Orthorhombic Ti2HfSiS8 from first principles

Ti2HfSiS8 was derived from SnGeO4 (Cmmm; itself made from SnO2 by substitution) by replacing Ge by Hf, then replacing O by S, then replacing Sn by Ti, then making a 1 + 1 superlattice of Hf and Si (010) planes ({110} on the underlying tetragonal axes).

Structure relaxed by PBEsol in the program VASP. Also run on that structure: LAK (VASP). Relaxed separately: the machine-learned potential PET-OMAD-S.

Computing times, on virtual CPUs of a shared server
Method | k-points | One run
PBEsol (VASP) | 9×4×4 | 4.1 min on 2 CPUs
LAK (VASP) | 9×4×4 | 6.8 min on 4 CPUs
PET-OMAD-S | n/a | under 1 s on 1 CPU
One run is the wall time to compute the 12-atom cell from scratch, at fixed geometry with those k-points, plus any analysis of its bands, orbitals and charges, which differs between methods.

A machine-learned potential finds that this structure, once disturbed, distorts and gains at least 25 meV per atom. The density of states is a broadened average over interpolated bands, and can be 20% or more from the value at the Fermi level itself. The formation energy's elemental references include the S8 molecule.

The crystal is orthorhombic (Pmmm). Its primitive cell in fractional coordinates:
a, b, c = 3.412, 8.245, 8.247 Å; α, β, γ = 90°, 90°, 90°
S 0.5 0.7985 0
S 0.5 0.3061 0.5
S 0.5 0.2015 0
S 0.5 0.6939 0.5
S 0 0 0.2911
S 0 0.5 0.8152
S 0 0.5 0.1848
S 0 0 0.7089
Si 0.5 0.5 0
Hf 0.5 0 0.5
Ti 0 0 0
Ti 0 0.5 0.5

Formation energy (eV/atom): PBEsol gives −1.062, PET-OMAD-S gives −1.069
Volume per atom (Å³): PBEsol gives 19.34, PET-OMAD-S gives 19.34
Density of states within 0.4 eV of E_F (states/eV per atom): PBEsol gives 0.19, LAK gives 0.11

It has no band gap in PBEsol, and the states at the Fermi level are mainly S p and Ti d.

At 0 K, PET-OMAD-S finds it unstable against strain.